Relaxed structures: WMoSe3Te

One point defect at a time was put into WMoSe3Te: Se vacancy (site 6 of 6); W-on-Te antisite (next to 3 Mo); Se-on-Te antisite (next to 3 W). The perfect cell has 36 atoms. Its lattice was held, and the atoms relaxed.

WMoSe3Te (P3m1), relaxed in rev-vdW-DF2 (VASP):
{"group": "P3m1", "cell": {"a": 3.359, "c": 26.603}, "sites": [["Mo", "1a", 0, 0, 0.6195], ["Mo", "1c", "2/3", "1/3", 0.877], ["Se", "1a", 0, 0, 0.3138], ["Se", "1a", 0, 0, 0.4391], ["Se", "1a", 0, 0, 0.9388], ["Se", "1c", "2/3", "1/3", 0.1956], ["Se", "1c", "2/3", "1/3", 0.5571], ["Se", "1c", "2/3", "1/3", 0.6818], ["Te", "1a", 0, 0, 0.8057], ["Te", "1c", "2/3", "1/3", 0.0617], ["W", "1a", 0, 0, 0.1334], ["W", "1c", "2/3", "1/3", 0.3765]]}

A neutral Se vacancy (site 6 of 6) in WMoSe3Te (P3m1), 36-atom cell, relaxed in rev-vdW-DF2 (VASP):
{"group": "P31m", "cell": {"a": 5.819, "c": 26.603}, "sites": [["Mo", "1a", 0, 0, 0.3809], ["Mo", "2b", "1/3", "2/3", 0.3811], ["Mo", "3c", 0, 0.6667, 0.1235], ["Se", "1a", 0, 0, 0.0617], ["Se", "1a", 0, 0, 0.6866], ["Se", "2b", "1/3", "2/3", 0.0617], ["Se", "2b", "1/3", "2/3", 0.5605], ["Se", "2b", "1/3", "2/3", 0.684], ["Se", "3c", 0, 0.6665, 0.3187], ["Se", "3c", 0, 0.6666, 0.8044], ["Se", "3c", 0, 0.6672, 0.4434], ["Te", "1a", 0, 0, 0.1948], ["Te", "2b", "1/3", "2/3", 0.1948], ["Te", "3c", 0, 0.6667, 0.9383], ["W", "1a", 0, 0, 0.8666], ["W", "2b", "1/3", "2/3", 0.8666], ["W", "3c", 0, 0.6806, 0.6224]]}

A neutral W-on-Te antisite (next to 3 Mo) in WMoSe3Te (P3m1), 36-atom cell, spin-polarized, relaxed in rev-vdW-DF2 (VASP):
{"group": "P31m", "cell": {"a": 5.819, "c": 26.603}, "sites": [["Mo", "1a", 0, 0, 0.3792], ["Mo", "2b", "1/3", "2/3", 0.3783], ["Mo", "3c", 0, 0.686, 0.1263], ["Se", "1a", 0, 0, 0.0596], ["Se", "1a", 0, 0, 0.5601], ["Se", "1a", 0, 0, 0.6855], ["Se", "2b", "1/3", "2/3", 0.0645], ["Se", "2b", "1/3", "2/3", 0.5601], ["Se", "2b", "1/3", "2/3", 0.6855], ["Se", "3c", 0, 0.6656, 0.441], ["Se", "3c", 0, 0.667, 0.8049], ["Se", "3c", 0, 0.6702, 0.3161], ["Te", "2b", "1/3", "2/3", 0.1986], ["Te", "3c", 0, 0.666, 0.9388], ["W", "1a", 0, 0, 0.1911], ["W", "1a", 0, 0, 0.8672], ["W", "2b", "1/3", "2/3", 0.867], ["W", "3c", 0, 0.6667, 0.6227]]}

A neutral Se-on-Te antisite (next to 3 W) in WMoSe3Te (P3m1), 36-atom cell, relaxed in rev-vdW-DF2 (VASP):
{"group": "P31m", "cell": {"a": 5.819, "c": 26.603}, "sites": [["Mo", "1a", 0, 0, 0.1223], ["Mo", "2b", "1/3", "2/3", 0.122], ["Mo", "3c", 0, 0.3333, 0.3803], ["Se", "1a", 0, 0, 0.318], ["Se", "1a", 0, 0, 0.4427], ["Se", "1a", 0, 0, 0.8046], ["Se", "1a", 0, 0, 0.9313], ["Se", "2b", "1/3", "2/3", 0.318], ["Se", "2b", "1/3", "2/3", 0.4427], ["Se", "2b", "1/3", "2/3", 0.8065], ["Se", "3c", 0, 0.3323, 0.0603], ["Se", "3c", 0, 0.3333, 0.5615], ["Se", "3c", 0, 0.3335, 0.6868], ["Te", "2b", "1/3", "2/3", 0.9395], ["Te", "3c", 0, 0.3337, 0.1934], ["W", "1a", 0, 0, 0.6241], ["W", "2b", "1/3", "2/3", 0.6241], ["W", "3c", 0, 0.3284, 0.8682]]}
